Relaxed structures: Ta6Mo

Biaxial strain was applied to Ta6Mo in the (110) plane. Positive strain is tensile. The atoms and the rest of the lattice relaxed, so that the only stress is the imposed one.

Ta6Mo (I4/mmm), relaxed in r2SCAN (VASP):
{"group": "I4/mmm", "cell": {"a": 3.267, "c": 23.23}, "sites": [["Mo", "2a", 0, 0, 0], ["Ta", "4e", 0, 0, 0.1417], ["Ta", "4e", 0, 0, 0.286], ["Ta", "4e", 0, 0, 0.4326]]}

Ta6Mo (I4/mmm), relaxed in PBEsol (VASP):
{"group": "I4/mmm", "cell": {"a": 3.247, "c": 22.947}, "sites": [["Mo", "2a", 0, 0, 0], ["Ta", "4e", 0, 0, 0.1418], ["Ta", "4e", 0, 0, 0.2861], ["Ta", "4e", 0, 0, 0.432]]}

Ta6Mo (I4/mmm), -1.5% biaxial strain in the (110) plane, relaxed in r2SCAN (VASP):
{"group": "Fmmm", "cell": {"a": 4.551, "b": 4.697, "c": 22.881}, "sites": [["Mo", "4a", 0, 0, 0], ["Ta", "8i", 0, 0, 0.1419], ["Ta", "8i", 0, 0, 0.2861], ["Ta", "8i", 0, 0, 0.4321]]}

Ta6Mo (I4/mmm), -1.5% biaxial strain in the (110) plane, relaxed in PBEsol (VASP):
{"group": "Fmmm", "cell": {"a": 4.523, "b": 4.669, "c": 22.603}, "sites": [["Mo", "4a", 0, 0, 0], ["Ta", "8i", 0, 0, 0.142], ["Ta", "8i", 0, 0, 0.2861], ["Ta", "8i", 0, 0, 0.4317]]}

Ta6Mo (I4/mmm), -3% biaxial strain in the (110) plane, relaxed in r2SCAN (VASP):
{"group": "Fmmm", "cell": {"a": 4.482, "b": 4.776, "c": 22.533}, "sites": [["Mo", "4a", 0, 0, 0], ["Ta", "8i", 0, 0, 0.1421], ["Ta", "8i", 0, 0, 0.2861], ["Ta", "8i", 0, 0, 0.4318]]}

Ta6Mo (I4/mmm), -3% biaxial strain in the (110) plane, relaxed in PBEsol (VASP):
{"group": "Fmmm", "cell": {"a": 4.454, "b": 4.742, "c": 22.259}, "sites": [["Mo", "4a", 0, 0, 0], ["Ta", "8i", 0, 0, 0.1421], ["Ta", "8i", 0, 0, 0.2861], ["Ta", "8i", 0, 0, 0.4315]]}

Ta6Mo (I4/mmm), -4.5% biaxial strain in the (110) plane, relaxed in r2SCAN (VASP):
{"group": "Fmmm", "cell": {"a": 4.412, "b": 4.868, "c": 22.184}, "sites": [["Mo", "4a", 0, 0, 0], ["Ta", "8i", 0, 0, 0.1423], ["Ta", "8i", 0, 0, 0.2861], ["Ta", "8i", 0, 0, 0.4314]]}

Ta6Mo (I4/mmm), -4.5% biaxial strain in the (110) plane, relaxed in PBEsol (VASP):
{"group": "Fmmm", "cell": {"a": 4.385, "b": 4.83, "c": 21.915}, "sites": [["Mo", "4a", 0, 0, 0], ["Ta", "8i", 0, 0, 0.1423], ["Ta", "8i", 0, 0, 0.2861], ["Ta", "8i", 0, 0, 0.4311]]}

Ta6Mo (I4/mmm), -4.5% biaxial strain in the (110) plane, other dimensions held, relaxed in r2SCAN (VASP):
{"group": "Fmmm", "cell": {"a": 4.412, "b": 4.62, "c": 22.184}, "sites": [["Mo", "4a", 0, 0, 0], ["Ta", "8i", 0, 0, 0.1421], ["Ta", "8i", 0, 0, 0.286], ["Ta", "8i", 0, 0, 0.4315]]}

Ta6Mo (I4/mmm), -4.5% biaxial strain in the (110) plane, other dimensions held, relaxed in PBEsol (VASP):
{"group": "Fmmm", "cell": {"a": 4.385, "b": 4.592, "c": 21.915}, "sites": [["Mo", "4a", 0, 0, 0], ["Ta", "8i", 0, 0, 0.1421], ["Ta", "8i", 0, 0, 0.286], ["Ta", "8i", 0, 0, 0.4313]]}
